Relaxed structures: TiH2

The crystal structure of TiH2 was changed from fluorite to I4/mmm or rutile. The composition was held, and the atoms and the lattice relaxed within each structure's symmetry.

TiH2 (Fm-3m), relaxed in rev-vdW-DF2 (VASP):
{"group": "Fm-3m", "cell": {"a": 4.406}, "sites": [["H", "8c", 0.25, 0.25, 0.25], ["Ti", "4a", 0, 0, 0]]}

TiH2 (I4/mmm), relaxed in r2SCAN (VASP):
{"group": "I4/mmm", "cell": {"a": 3.2, "c": 4.174}, "sites": [["H", "4d", 0, 0.5, 0.25], ["Ti", "2a", 0, 0, 0]]}

TiH2 (I4/mmm), relaxed in rev-vdW-DF2 (VASP):
{"group": "I4/mmm", "cell": {"a": 3.193, "c": 4.179}, "sites": [["H", "4d", 0, 0.5, 0.25], ["Ti", "2a", 0, 0, 0]]}

TiH2 (P42/mnm), unstable to distortion according to a learned potential, relaxed in r2SCAN (VASP):
{"group": "P4_2/mnm", "cell": {"a": 4.02, "c": 3.031}, "sites": [["H", "4f", 0.1807, 0.8193, 0.5], ["Ti", "2a", 0, 0, 0]]}

TiH2 (P42/mnm), unstable to distortion according to a learned potential, relaxed in rev-vdW-DF2 (VASP):
{"group": "P4_2/mnm", "cell": {"a": 3.972, "c": 3.073}, "sites": [["H", "4f", 0.1778, 0.8222, 0.5], ["Ti", "2a", 0, 0, 0]]}
